Crystal record: CaRhNi (Imma)

The starting structure is a calculated one, made by putting other elements into a structure from the Materials Project or the Crystallography Open Database and relaxing it with the learned potential PET-OMat.

The geometry is from r2SCAN (our DFT code, 500 eV cutoff) under symmetry constraints. Values from PBEsol (our DFT code) follow a separate relaxation.

Computing times, on virtual CPUs of a shared AMD EPYC server
Method | k-points | One run
r2SCAN (our DFT code) | 10×10×10 | 2.1 min on 1 CPU
PBEsol (our DFT code) | 10×10×10 | 54 s on 1 CPU
MS0 (VASP) | 10×10×10 | not given
r2SCAN+rVV10 (our DFT code) | 10×10×10 | 78 s on 1 CPU
HSE06 (our DFT code) | 8×8×8 | 2.6 min on 8 CPUs
HISS (our DFT code) | 8×8×8 | 2.3 min on 8 CPUs
One run is the wall time to compute the 6-atom cell from scratch, at fixed geometry with those k-points, plus any analysis of its bands, orbitals and charges, which differs between methods.

The properties listed below are for a state with no moment on Ni. The plasma energy is the unscreened one, from the bands' slopes on the Fermi surface, which was sampled on a fine grid of its own, and not on the k-mesh. It is not the plasmon's energy, which is shifted by transitions between bands. Among metals that have been measured, Drude fits to optical data mostly come within 10% of such values for simple and noble metals. They are up to about 40% lower for transition metals and their compounds, and lower still for strongly correlated ones. The mean over directions is a root mean square. The resistivity is only the part that phonons cause in a perfect, ordered crystal, by the Boltzmann equation with harmonic phonons and no thermal expansion. In tests, half of 74 compounds measured 1.1 to 2 times r2SCAN's value, or 1.2 to 2.1 times PBEsol's, in part from their defects. A quarter measured more, carbides often several times as much, and a few about a third less than was computed. The mean over directions is the inverse of the mean conductivity, and is near a polycrystal's value.

The crystal is orthorhombic (Imma). Its primitive cell in JSON:
{"lattice_angstrom": [[-2.5228, 2.6641, 3.6249], [2.5228, -2.6641, 3.6249], [2.5228, 2.6641, -3.6249]], "species": ["Ca", "Ca", "Ni", "Ni", "Rh", "Rh"], "fractional": [[0.3737, 0.6237, 0.75], [0.6263, 0.3763, 0.25], [0.0, 0.5, 0.0], [0.0, 0.0, 0.5], [0.5, 0.0, 0.5], [0.0, 0.0, 0.0]]}

Property | r2SCAN | PBEsol
Formation energy (eV/atom) | −0.333 | −0.317
Volume per atom (Å³) | 16.24 | 15.92
Resistivity from phonons at 300 K (mean over directions), in μΩ cm | 18.3 | 19.4
Drude plasma energy (mean over directions), in eV | 4.14 | 4.01

It has no band gap in r2SCAN, and the states at the Fermi level are mainly Rh d and Ni d. It has none in HSE06 or HISS either.

At 0 K, r2SCAN finds no imaginary vibration in a supercell of 48 atoms.